Relaxed structures: Pb3SeTe2

Films of Pb3SeTe2 with (001) faces were cut to different thicknesses. Each has the bulk's composition, and bare surfaces. Indices refer to the conventional cell of the ordered crystal (Immm). On the cubic axes of the simpler crystal in which Se and Te aren't told apart, (001) is of the type {110}. The in-plane lattice was held at the bulk's, and all atoms relaxed.

Pb3SeTe2 (Immm), relaxed in LAK (VASP):
{"group": "Immm", "cell": {"a": 4.634, "b": 6.585, "c": 13.936}, "sites": [["Pb", "2a", 0, 0, 0], ["Pb", "4i", 0, 0, 0.344], ["Se", "2d", 0, 0.5, 0], ["Te", "4j", 0, 0.5, 0.3303]]}

The (001) surface of Pb3SeTe2 (Immm), 6.7 Å film, relaxed in r2SCAN (VASP):
6
Lattice="6.4348 0 0 0 4.5316 0 0 0 17.5891" pbc="T T F"
Te 3.217 0 6.522
Pb 0 0 6.833
Se 0 2.266 8.795
Pb 3.217 2.266 8.795
Pb 0 0 10.756
Te 3.217 0 11.067

The (001) surface of Pb3SeTe2 (Immm), 6.7 Å film, relaxed in LAK (VASP):
6
Lattice="6.5838 0 0 0 4.6333 0 0 0 17.5891" pbc="T T F"
Te 3.292 0 6.481
Pb 0 0 6.796
Se 0 2.317 8.795
Pb 3.292 2.317 8.795
Pb 0 0 10.793
Te 3.292 0 11.108

The (001) surface of Pb3SeTe2 (Immm), 13.4 Å film, relaxed in r2SCAN (VASP):
12
Lattice="6.4348 0 0 0 4.5316 0 0 0 24.2946" pbc="T T F"
Te 3.217 0 6.308
Pb 0 0 6.763
Pb 3.217 2.266 8.387
Se 0 2.266 8.568
Pb 0 0 11.126
Te 3.217 0 11.057
Te 0 2.266 13.238
Pb 3.217 2.266 13.168
Se 3.217 0 15.726
Pb 0 0 15.907
Pb 3.217 2.266 17.531
Te 0 2.266 17.987

The (001) surface of Pb3SeTe2 (Immm), 13.4 Å film, relaxed in LAK (VASP):
12
Lattice="6.5838 0 0 0 4.6333 0 0 0 24.2946" pbc="T T F"
Te 3.292 0 6.131
Pb 0 0 6.552
Pb 3.292 2.317 8.204
Se 0 2.317 8.346
Pb 0 0 11.12
Te 3.292 0 11.071
Te 0 2.317 13.223
Pb 3.292 2.317 13.175
Se 3.292 0 15.949
Pb 0 0 16.091
Pb 3.292 2.317 17.743
Te 0 2.317 18.164

The (001) surface of Pb3SeTe2 (Immm), 20.1 Å film, relaxed in r2SCAN (VASP):
18
Lattice="6.4348 0 0 0 4.5316 0 0 0 31.0001" pbc="T T F"
Te 3.217 0 6.342
Pb 0 0 6.751
Pb 3.217 2.266 8.464
Se 0 2.266 8.587
Pb 0 0 10.959
Te 3.217 0 11.042
Te 0 2.266 13.179
Pb 3.217 2.266 13.317
Pb 0 0 15.5
Se 3.217 0 15.5
Pb 3.217 2.266 17.683
Te 0 2.266 17.821
Pb 0 0 20.041
Te 3.217 0 19.958
Se 0 2.266 22.413
Pb 3.217 2.266 22.536
Pb 0 0 24.249
Te 3.217 0 24.658

The (001) surface of Pb3SeTe2 (Immm), 20.1 Å film, relaxed in LAK (VASP):
18
Lattice="6.5838 0 0 0 4.6333 0 0 0 31.0001" pbc="T T F"
Te 3.292 0 6.095
Pb 0 0 6.511
Pb 3.292 2.317 8.217
Se 0 2.317 8.343
Pb 0 0 10.875
Te 3.292 0 10.94
Te 0 2.317 13.115
Pb 3.292 2.317 13.242
Pb 0 0 15.5
Se 3.292 0 15.5
Pb 3.292 2.317 17.758
Te 0 2.317 17.885
Pb 0 0 20.125
Te 3.292 0 20.06
Se 0 2.317 22.658
Pb 3.292 2.317 22.784
Pb 0 0 24.489
Te 3.292 0 24.905
